Relaxed structures: Ba2BiNbO6

In Ba2BiNbO6, every Ba atom was replaced by Ca or Pb. Each began in the structure of Ba2BiNbO6, and the atoms and the lattice relaxed within its symmetry.

Ca2BiNbO6 (P4/mmm), unstable to distortion according to a learned potential, relaxed in PBEsol (Quantum ESPRESSO):
{"group": "P4/mmm", "cell": {"a": 4.198, "c": 8.331}, "sites": [["Bi", "1d", 0.5, 0.5, 0.5], ["Ca", "2g", 0, 0, 0.2427], ["Nb", "1c", 0.5, 0.5, 0], ["O", "2e", 0, 0.5, 0.5], ["O", "2f", 0, 0.5, 0], ["O", "2h", 0.5, 0.5, 0.2281]]}

Pb2BiNbO6 (P4/mmm), held on the lattice of Ba2BiNbO6, relaxed in PBEsol (Quantum ESPRESSO):
{"group": "P4/mmm", "cell": {"a": 4.276, "c": 8.536}, "sites": [["Bi", "1d", 0.5, 0.5, 0.5], ["Nb", "1c", 0.5, 0.5, 0], ["O", "2e", 0, 0.5, 0.5], ["O", "2f", 0, 0.5, 0], ["O", "2h", 0.5, 0.5, 0.2252], ["Pb", "2g", 0, 0, 0.2483]]}
